Relaxed structures: Ga2S3

In Ga2S3, one Ga atom in 12 (site 2 of 2) was replaced by Na, Rh or Re. All runs used one cell of 30 atoms, in which the atoms and the lattice relaxed.

Ga2S3 (Cc), relaxed in vdW-DF3-opt2 (Quantum ESPRESSO):
{"group": "Cc", "cell": {"a": 11.1, "b": 6.394, "c": 7.044, "beta": 120.94}, "sites": [["Ga", "4a", 0.0001, 0.0679, 0.9991], ["Ga", "4a", 0.159, 0.403, 0.4912], ["S", "4a", 0.0226, 0.4188, 0.1065], ["S", "4a", 0.2085, 0.0839, 0.6352], ["S", "4a", 0.3619, 0.3992, 0.1131]]}

Ga2S3 (Cc), relaxed in r2SCAN+D3(BJ)-ATM (our DFT code):
{"group": "Cc", "cell": {"a": 11.155, "b": 6.411, "c": 7.031, "beta": 121.07}, "sites": [["Ga", "4a", 0.1585, 0.4026, 0.4902], ["Ga", "4a", 0.4997, 0.4327, 0.4996], ["S", "4a", 0.0276, 0.4151, 0.107], ["S", "4a", 0.2039, 0.087, 0.6328], ["S", "4a", 0.3625, 0.4091, 0.1156]]}

Na substituting for Ga (site 2 of 2) in Ga2S3 (Cc), 1 in 12, relaxed in r2SCAN (our DFT code):
30
Lattice="-3.7046 0.0778 5.9985 7.7653 0.2099 6.0862 5.8477 9.9333 0.2375" pbc="T T T"
Ga 0.16 2.663 3.03
Ga 3.876 2.978 3.136
Ga 5.686 6.068 3.079
Ga 4.059 9.738 3.253
S 3.653 0.845 3.738
S 1.861 4.094 3.696
S 0.119 0.618 3.814
S 7.602 7.211 3.765
S 3.947 7.418 3.819
S 5.602 4.077 3.986
Ga 7.888 0.697 6.049
Ga 3.802 0.881 5.973
Ga 2.093 3.976 6.033
Ga 7.792 7.451 6.044
Ga 4.035 7.458 6.131
S 9.851 6.265 6.414
S 0.15 2.934 6.771
S 7.837 2.985 6.804
S 2.146 6.209 6.763
S 3.764 2.888 6.939
S 5.967 6.258 6.893
S 7.981 9.419 6.981
S 11.681 9.808 7.016
S 4.002 9.435 7.089
Ga 5.761 6.084 9.182
S 5.834 3.852 9.704
Na 7.901 9.288 9.653
S 4.078 0.943 9.831
S 7.244 6.875 10.739
Ga 6.017 4.009 11.981

Na substituting for Ga (site 2 of 2) in Ga2S3 (Cc), 1 in 12, relaxed in PBEsol (our DFT code):
30
Lattice="-3.6619 0.0676 5.9612 7.6533 0.2212 6.0341 5.788 9.8672 0.2249" pbc="T T T"
Ga 0.149 2.642 3.019
Ga 3.839 2.964 3.103
Ga 5.627 6.04 3.055
Ga 4.019 9.667 3.228
S 1.838 4.106 3.644
S 3.56 0.833 3.701
S 7.522 7.239 3.701
S 0.156 0.587 3.791
S 3.857 7.358 3.777
S 5.573 4.048 3.971
Ga 3.74 0.881 5.936
Ga 9.574 3.91 5.935
Ga 7.777 0.718 5.997
Ga 2.071 3.967 5.979
Ga 7.696 7.415 5.99
Ga 3.997 7.408 6.084
S 9.749 6.233 6.369
S 0.16 2.859 6.706
S 7.67 2.99 6.743
S 2.083 6.195 6.703
S 5.898 6.163 6.807
S 3.747 2.891 6.902
S 7.836 9.385 6.937
S 11.532 9.704 6.937
S 4.002 9.389 7.041
Ga 5.687 6.034 9.103
S 5.693 3.801 9.622
Na 7.808 9.201 9.608
S 3.995 0.994 9.739
S 7.207 6.767 10.654

Na substituting for Ga (site 2 of 2) in Ga2S3 (Cc), 1 in 12, relaxed in r2SCAN+D3(BJ)-ATM (our DFT code):
30
Lattice="-3.6739 0.0664 5.9785 7.6711 0.2168 6.0472 5.8004 9.8651 0.2195" pbc="T T T"
Ga 0.149 2.64 3.018
Ga 3.85 2.943 3.109
Ga 5.624 6.029 3.06
Ga 4.015 9.658 3.225
S 3.597 0.818 3.712
S 1.847 4.079 3.661
S 7.519 7.205 3.731
S 0.127 0.594 3.793
S 3.865 7.347 3.79
S 5.587 4.031 3.946
Ga 3.753 0.872 5.944
Ga 9.601 3.911 5.945
Ga 7.79 0.712 6.006
Ga 2.073 3.955 5.995
Ga 7.707 7.417 6.009
Ga 3.99 7.404 6.096
S 9.761 6.236 6.382
S 0.153 2.878 6.728
S 2.1 6.178 6.731
S 7.711 2.985 6.76
S 5.906 6.192 6.845
S 3.761 2.887 6.886
S 4.002 9.388 7.03
S 7.871 9.379 6.951
S 11.561 9.708 6.952
Ga 5.69 6.046 9.13
Na 7.83 9.191 9.609
S 5.731 3.82 9.653
S 4 0.961 9.771
S 7.187 6.808 10.682

Na substituting for Ga (site 2 of 2) in Ga2S3 (Cc), 1 in 12, relaxed in HSE06 (our DFT code):
30
Lattice="-3.7312 0.0896 6.0063 7.8463 0.2026 6.1103 5.8855 9.9913 0.2542" pbc="T T T"
Ga 0.173 2.683 3.038
Ga 5.732 6.103 3.089
Ga 3.898 3.008 3.163
Ga 4.092 9.807 3.278
S 1.874 4.104 3.725
S 0.111 0.639 3.828
S 3.701 0.867 3.755
S 7.673 7.209 3.782
S 4.015 7.481 3.841
S 5.616 4.119 4.016
Ga 3.842 0.887 5.992
Ga 7.97 0.681 6.082
Ga 2.109 3.992 6.061
Ga 7.863 7.483 6.057
Ga 4.068 7.503 6.153
S 9.92 6.289 6.419
S 0.145 2.994 6.803
S 7.952 2.982 6.833
S 2.184 6.233 6.78
S 6.017 6.322 6.919
S 3.766 2.886 6.977
S 8.078 9.448 7
S 3.997 9.472 7.134
S 11.781 9.896 7.064
Ga 5.82 6.115 9.207
S 5.929 3.881 9.732
Na 7.962 9.382 9.673
S 4.145 0.928 9.87
S 7.285 6.93 10.766
Ga 6.093 4.04 12.01

Rh substituting for Ga (site 2 of 2) in Ga2S3 (Cc), 1 in 12, spin-polarized, relaxed in r2SCAN (our DFT code):
30
Lattice="-3.6474 0.0874 6.0538 7.6063 0.0215 6.118 5.5685 9.6472 0.1383" pbc="T T T"
Ga 0.006 2.634 3.031
Ga 3.744 2.83 3.132
Ga 5.592 5.826 3.06
Ga 3.742 9.286 3.198
S 3.648 0.618 3.785
S 1.794 3.883 3.816
S 3.738 7.033 3.802
S 7.452 6.996 3.818
S -0.002 0.6 3.863
S 5.552 3.806 3.933
Ga 3.759 0.683 6.071
Ga 1.939 3.716 6.145
Ga 9.419 3.847 6.112
Ga 7.576 6.86 6.137
Ga 3.785 7.129 6.109
Ga 7.621 0.442 6.17
S 7.544 2.693 6.831
S 5.598 5.873 6.845
S 1.886 5.956 6.795
S 7.46 9.059 6.83
S -0.025 2.73 6.857
S 9.439 5.921 6.862
S 3.683 2.681 7.005
S 3.722 9.127 7.041
S 11.182 9.16 7.002
Ga 5.74 6.06 9.149
Rh 7.492 9.24 9.125
S 5.723 3.839 9.846
S 7.606 7.16 9.785
S 3.827 0.583 9.934

Rh substituting for Ga (site 2 of 2) in Ga2S3 (Cc), 1 in 12, spin-polarized, relaxed in PBEsol (our DFT code):
30
Lattice="-3.5535 0.0912 5.9922 7.4519 -0.0035 6.0812 5.4208 9.5721 0.1414" pbc="T T T"
Ga -0.006 2.614 3.02
Ga 5.502 5.8 3.047
Ga 3.685 2.827 3.103
Ga 3.613 9.2 3.183
S 3.58 0.61 3.727
S 0.033 0.575 3.849
S 1.751 3.92 3.765
S 3.615 6.953 3.775
S 7.346 7.011 3.769
S 5.507 3.774 3.913
Ga 3.633 0.674 6.041
Ga 1.91 3.714 6.09
Ga 9.197 3.798 6.084
Ga 7.417 6.828 6.089
Ga 3.709 7.077 6.075
Ga 7.444 0.414 6.155
S 1.787 5.947 6.732
S -0.022 2.663 6.776
S 7.309 2.666 6.792
S 5.481 5.751 6.764
S 9.298 5.89 6.795
S 7.155 9.008 6.813
S 3.664 2.688 6.947
S 10.875 9.01 6.956
S 3.664 9.081 7.008
Ga 5.683 5.965 9.069
Rh 7.284 9.064 9.106
S 7.632 6.974 9.632
S 5.526 3.748 9.765
S 3.684 0.564 9.858

Rh substituting for Ga (site 2 of 2) in Ga2S3 (Cc), 1 in 12, spin-polarized, relaxed in r2SCAN+D3(BJ)-ATM (our DFT code):
30
Lattice="-3.6032 0.0893 6.0234 7.5072 0.0093 6.0833 5.4851 9.5931 0.1319" pbc="T T T"
Ga -0.008 2.617 3.022
Ga 5.529 5.802 3.044
Ga 3.7 2.824 3.11
Ga 3.667 9.223 3.178
S 0.01 0.583 3.844
S 3.577 0.622 3.754
S 1.761 3.893 3.786
S 3.666 6.981 3.782
S 7.381 6.984 3.785
S 5.516 3.78 3.904
Ga 3.68 0.683 6.044
Ga 7.513 0.432 6.144
Ga 1.913 3.713 6.109
Ga 9.282 3.816 6.078
Ga 7.479 6.834 6.1
Ga 3.73 7.095 6.081
S -0.031 2.698 6.813
S 7.406 2.676 6.795
S 5.523 5.811 6.796
S 1.827 5.944 6.757
S 9.348 5.895 6.805
S 7.288 9.021 6.802
S 3.666 2.688 6.954
S 3.683 9.093 7.006
S 11.002 9.074 6.953
Ga 5.685 5.994 9.097
Rh 7.351 9.126 9.104
S 7.588 7.04 9.708
S 5.599 3.782 9.79
S 3.745 0.575 9.883

Rh substituting for Ga (site 2 of 2) in Ga2S3 (Cc), 1 in 12, spin-polarized, relaxed in HSE06 (our DFT code):
30
Lattice="-3.6893 0.0857 6.0656 7.6859 0.0211 6.1253 5.63 9.6962 0.1337" pbc="T T T"
Ga 0.012 2.646 3.022
Ga 3.779 2.842 3.137
Ga 5.645 5.848 3.058
Ga 3.787 9.339 3.196
S 3.691 0.621 3.799
S 1.818 3.868 3.827
S 7.514 7.003 3.83
S 3.799 7.079 3.797
S -0.033 0.621 3.877
S 5.579 3.831 3.944
Ga 3.823 0.678 6.083
Ga 9.529 3.864 6.113
Ga 3.822 7.157 6.106
Ga 7.706 0.432 6.161
Ga 1.956 3.713 6.156
Ga 7.651 6.87 6.15
S 7.66 2.687 6.827
S 1.933 5.96 6.802
S 7.604 9.077 6.833
S -0.026 2.759 6.872
S 5.652 5.924 6.857
S 9.505 5.928 6.892
S 3.69 2.669 7.031
S 3.736 9.151 7.05
S 11.32 9.224 7.005
Rh 7.555 9.331 9.114
Ga 5.78 6.116 9.16
S 7.613 7.271 9.808
S 3.879 0.571 9.937
S 5.831 3.894 9.856

Re substituting for Ga (site 2 of 2) in Ga2S3 (Cc), 1 in 12, relaxed in r2SCAN (our DFT code) (doubtful):
30
Lattice="-3.6884 0.0119 6.062 7.5888 0.0134 6.0642 5.6397 9.7121 0.021" pbc="T T T"
Ga -0.006 2.594 2.986
Ga 3.762 2.868 3.037
Ga 5.619 5.856 2.976
Ga 3.83 9.297 3.048
S 3.72 0.605 3.699
S 3.756 7.049 3.693
S 7.462 7.031 3.743
S -0.007 0.57 3.849
S 1.787 3.85 3.75
S 5.578 3.826 3.834
Ga 3.748 0.668 6.036
Ga 9.409 3.86 6.008
Ga 3.795 7.119 6.009
Ga 7.606 0.444 6.061
Ga 1.94 3.704 6.077
Ga 7.589 6.918 6.069
S 7.539 2.685 6.733
S 1.898 5.944 6.717
S -0.024 2.696 6.783
S 5.622 5.909 6.771
S 9.419 5.918 6.801
S 7.567 9.144 6.785
S 11.257 9.2 6.796
S 3.734 2.709 6.874
S 3.756 9.137 6.892
Ga 5.701 5.973 9.101
Re 7.492 9.171 9.089
S 3.741 0.463 9.793
S 5.66 3.737 9.754
S 7.512 7.112 9.843

Re substituting for Ga (site 2 of 2) in Ga2S3 (Cc), 1 in 12, relaxed in PBEsol (our DFT code):
30
Lattice="-3.6527 0.009 6.0239 7.4797 0.0213 6.0043 5.5766 9.6125 0.0112" pbc="T T T"
Ga 5.543 5.804 2.949
Ga -0.008 2.569 2.978
Ga 3.707 2.847 3.01
Ga 3.803 9.201 3.023
S 3.616 0.58 3.663
S 1.751 3.887 3.703
S 3.655 6.955 3.652
S 7.363 7.025 3.685
S 0.059 0.537 3.832
S 5.553 3.767 3.795
Ga 9.277 3.814 5.95
Ga 7.508 0.457 6.003
Ga 3.686 0.665 6.001
Ga 1.906 3.682 6.03
Ga 7.485 6.854 6.011
Ga 3.747 7.042 5.964
S -0.028 2.607 6.72
S 7.379 2.692 6.669
S 5.546 5.786 6.698
S 1.816 5.918 6.655
S 9.354 5.89 6.706
S 11.117 9.058 6.709
S 3.733 2.721 6.808
S 3.764 9.068 6.838
S 7.422 9.074 6.751
Ga 5.609 5.889 9.035
Re 7.366 9.079 9.03
S 3.659 0.496 9.692
S 5.504 3.644 9.665
S 7.434 7.035 9.774

Re substituting for Ga (site 2 of 2) in Ga2S3 (Cc), 1 in 12, relaxed in vdW-DF3-opt2 (Quantum ESPRESSO):
30
Lattice="-3.6563 0.0089 6.0704 7.4547 0.0249 6.0312 5.5691 9.6158 0.0033" pbc="T T T"
Ga -0.015 2.565 3.005
Ga 3.698 2.845 3.023
Ga 5.526 5.806 2.966
Ga 3.795 9.198 3.034
S 3.568 0.566 3.687
S 1.74 3.917 3.723
S 3.611 6.942 3.675
S 7.349 7.054 3.693
S 5.567 3.752 3.808
S 0.081 0.519 3.856
Ga 7.487 0.471 6.023
Ga 3.668 0.672 6.04
Ga 9.245 3.822 5.981
Ga 7.467 6.864 6.036
Ga 3.728 7.048 6.002
Ga 1.896 3.692 6.068
S 7.322 2.713 6.708
S 5.528 5.762 6.725
S 1.772 5.938 6.703
S 9.352 5.908 6.743
S 11.091 9.034 6.728
S -0.036 2.581 6.763
S 3.744 2.741 6.845
S 7.366 9.097 6.788
S 3.78 9.09 6.87
Ga 5.595 5.883 9.081
Re 7.33 9.081 9.082
S 3.63 0.536 9.739
S 5.446 3.627 9.73
S 7.442 7.025 9.824

Re substituting for Ga (site 2 of 2) in Ga2S3 (Cc), 1 in 12, relaxed in r2SCAN+D3(BJ)-ATM (our DFT code):
30
Lattice="-3.6638 0.014 6.0414 7.5071 0.0177 6.0247 5.5884 9.6377 0.0161" pbc="T T T"
Ga -0.014 2.576 2.98
Ga 3.721 2.841 3.022
Ga 5.558 5.813 2.961
Ga 3.794 9.222 3.034
S 3.648 0.59 3.683
S 1.763 3.852 3.729
S 3.688 6.983 3.674
S 7.39 7.003 3.71
S 0.02 0.55 3.829
S 5.551 3.78 3.802
Ga 7.528 0.455 6.024
Ga 3.701 0.671 6.009
Ga 9.307 3.833 5.972
Ga 7.512 6.877 6.032
Ga 3.748 7.069 5.984
Ga 1.912 3.688 6.052
S 7.429 2.685 6.695
S 5.562 5.842 6.729
S 1.843 5.92 6.687
S 7.458 9.093 6.744
S 11.144 9.11 6.746
S -0.033 2.652 6.752
S 3.716 2.71 6.838
S 9.35 5.892 6.754
S 3.744 9.088 6.855
Re 7.4 9.1 9.044
Ga 5.635 5.92 9.054
S 3.688 0.49 9.74
S 5.56 3.692 9.705
S 7.452 7.042 9.794

Re substituting for Ga (site 2 of 2) in Ga2S3 (Cc), 1 in 12, relaxed in HSE06 (our DFT code):
30
Lattice="-3.7123 0.0135 6.0616 7.6562 0.0074 6.0749 5.6789 9.7725 0.025" pbc="T T T"
Ga -0.005 2.61 2.978
Ga 3.795 2.884 3.041
Ga 5.666 5.889 2.979
Ga 3.846 9.357 3.048
S 3.775 0.622 3.707
S 3.813 7.105 3.694
S 1.808 3.839 3.755
S 5.598 3.862 3.848
S 7.523 7.048 3.755
S -0.048 0.592 3.858
Ga 3.791 0.671 6.039
Ga 9.492 3.882 6.015
Ga 3.828 7.164 6.011
Ga 7.67 0.43 6.067
Ga 1.96 3.716 6.083
Ga 7.654 6.955 6.083
S 7.633 2.678 6.735
S 1.944 5.961 6.719
S -0.022 2.737 6.786
S 9.471 5.936 6.825
S 5.67 5.972 6.782
S 7.661 9.185 6.784
S 11.348 9.274 6.808
S 3.74 2.706 6.897
S 3.755 9.179 6.907
Ga 5.754 6.026 9.11
Re 7.556 9.222 9.095
S 3.781 0.437 9.805
S 5.747 3.787 9.757
S 7.556 7.167 9.858
